Relaxed structures: Zn2NCl

Biaxial strain was applied to Zn2NCl in the (0001) plane. Positive strain is tensile. Indices refer to the conventional cell of the ordered crystal (P3m1). The atoms and the rest of the lattice relaxed, so that the only stress is the imposed one.

Zn2NCl (P3m1), relaxed in LDA (CP2K):
{"group": "P3m1", "cell": {"a": 3.388, "c": 6.301}, "sites": [["Cl", "1c", "2/3", "1/3", 0.3649], ["N", "1a", 0, 0, 0.8789], ["Zn", "1a", 0, 0, 0.5844], ["Zn", "1c", "2/3", "1/3", 0.9218]]}

Zn2NCl (P3m1), +3% biaxial strain in the (0001) plane, relaxed in PBE+D3(BJ) (VASP):
{"group": "P3m1", "cell": {"a": 3.547, "c": 6.367}, "sites": [["Cl", "1c", "2/3", "1/3", 0.3681], ["N", "1a", 0, 0, 0.8804], ["Zn", "1a", 0, 0, 0.5842], ["Zn", "1c", "2/3", "1/3", 0.9174]]}

Zn2NCl (P3m1), +3% biaxial strain in the (0001) plane, relaxed in LDA (CP2K):
{"group": "P3m1", "cell": {"a": 3.489, "c": 6.189}, "sites": [["Cl", "1c", "2/3", "1/3", 0.3661], ["N", "1a", 0, 0, 0.8818], ["Zn", "1a", 0, 0, 0.5817], ["Zn", "1c", "2/3", "1/3", 0.9204]]}

Zn2NCl (P3m1), +3% biaxial strain in the (0001) plane, other dimensions held, relaxed in PBE+D3(BJ) (VASP):
{"group": "P3m1", "cell": {"a": 3.547, "c": 6.466}, "sites": [["Cl", "1c", "2/3", "1/3", 0.3721], ["N", "1a", 0, 0, 0.8779], ["Zn", "1a", 0, 0, 0.5856], ["Zn", "1c", "2/3", "1/3", 0.9143]]}
